Relaxed structures: Pb2TiSiO6

Hydrostatic pressure was applied to Pb2TiSiO6. The atoms and the lattice relaxed at each pressure.

Pb2TiSiO6 (P4/mmm), at 2.5 GPa, relaxed in PBE (VASP):
{"group": "P4/mmm", "cell": {"a": 5.374, "c": 3.924}, "sites": [["O", "1b", 0, 0, 0.5], ["O", "1d", 0.5, 0.5, 0.5], ["O", "4j", 0.2375, 0.2375, 0], ["Pb", "2e", 0, 0.5, 0.5], ["Si", "1a", 0, 0, 0], ["Ti", "1c", 0.5, 0.5, 0]]}

Pb2TiSiO6 (P4/mmm), at 5 GPa, relaxed in PBE (VASP):
{"group": "P4/mmm", "cell": {"a": 5.354, "c": 3.904}, "sites": [["O", "1b", 0, 0, 0.5], ["O", "1d", 0.5, 0.5, 0.5], ["O", "4j", 0.2376, 0.2376, 0], ["Pb", "2e", 0, 0.5, 0.5], ["Si", "1a", 0, 0, 0], ["Ti", "1c", 0.5, 0.5, 0]]}

Pb2TiSiO6 (P4/mmm), at 7.5 GPa, relaxed in PBE (VASP):
{"group": "P4/mmm", "cell": {"a": 5.335, "c": 3.886}, "sites": [["O", "1b", 0, 0, 0.5], ["O", "1d", 0.5, 0.5, 0.5], ["O", "4j", 0.2376, 0.2376, 0], ["Pb", "2e", 0, 0.5, 0.5], ["Si", "1a", 0, 0, 0], ["Ti", "1c", 0.5, 0.5, 0]]}
